Relaxed structures: EuSiN2

In EuSiN2, every Si atom was replaced by Ge or Sn. Each began in the structure of EuSiN2, and the atoms and the lattice relaxed within its symmetry.

EuSiN2 (P3m1), spin-polarized, relaxed in PBEsol (VASP):
{"group": "P3m1", "cell": {"a": 3.187, "c": 6.121}, "sites": [["Eu", "1c", "2/3", "1/3", 0.0034], ["N", "1a", 0, 0, 0.7953], ["N", "1c", "2/3", "1/3", 0.4291], ["Si", "1a", 0, 0, 0.5223]]}

EuSnN2 (P3m1), spin-polarized, relaxed in PBEsol (VASP):
{"group": "P3m1", "cell": {"a": 3.704, "c": 5.919}, "sites": [["Eu", "1c", "2/3", "1/3", 0.9893], ["N", "1a", 0, 0, 0.8489], ["N", "1c", "2/3", "1/3", 0.4072], ["Sn", "1a", 0, 0, 0.5046]]}

EuGeN2 (P3m1), held on the lattice of EuSiN2, spin-polarized, relaxed in PBEsol (VASP):
{"group": "P3m1", "cell": {"a": 3.187, "c": 6.121}, "sites": [["Eu", "1c", "2/3", "1/3", 0.0093], ["Ge", "1a", 0, 0, 0.5193], ["N", "1a", 0, 0, 0.8084], ["N", "1c", "2/3", "1/3", 0.4131]]}
